Monoclinic AgAuNi4Sn4 from first principles

The starting structure is that of Pd2AuSn2 (P3m1), with Pd replaced by Ni and half of the Au replaced by Ag in one ordered arrangement.

How was it computed?
We optimised the atoms and lattice with plane-wave LDA, keeping the symmetry. For comparison we relaxed it with the machine-learned potential MACE-MPA-0 and r2SCAN.

Computing times, on virtual CPUs of a shared Intel Xeon (Granite Rapids) server
Method | k-points | One run
LDA | 7×8×5 | 2.1 min on 4 CPUs
r2SCAN | 7×8×5 | 1.8 min on 4 CPUs
MACE-MPA-0 | n/a | under 1 s on 1 CPU
One run is the wall time to compute the 10-atom cell from scratch, at fixed geometry with those k-points, plus any analysis of its bands, orbitals and charges, which differs between methods.

The density of states is a broadened average over interpolated bands, and can be 20% or more from the value at the Fermi level itself. The properties listed below are for a state with no moment on Ni.

Where are the atoms?
data_AgAuNi4Sn4
_symmetry_space_group_name_H-M 'Pm'
_symmetry_Int_Tables_number 6
_cell_length_a 5.24
_cell_length_b 4.213
_cell_length_c 7.311
_cell_angle_alpha 90
_cell_angle_beta 90.04
_cell_angle_gamma 90
loop_
_atom_site_label
_atom_site_fract_x
_atom_site_fract_y
_atom_site_fract_z
Ni1 0.2387 0 0.167
Ni2 0.4849 0.5 0.3336
Ni3 0.2342 0.5 0.6668
Ni4 0.4906 0 0.8326
Ag1 0.9896 0 0.8339
Sn1 0.7298 0 0.1652
Sn2 0.3093 0.5 0.9992
Sn3 0.7288 0.5 0.6677
Sn4 0.3108 0 0.5007
Au1 0.9834 0.5 0.3333

What is known of its stability?
At 0 K, MACE-MPA-0 finds no imaginary vibration in a supercell of 40 atoms.

What does the calculation predict?
Method | Formation energy (eV/atom) | Bulk modulus (GPa) | Density of states within 0.4 eV of E_F (states/eV per atom)
LDA | −0.226 | n/a | 0.36
MACE-MPA-0 | −0.173 | 106 | n/a
r2SCAN | −0.126 | n/a | 0.35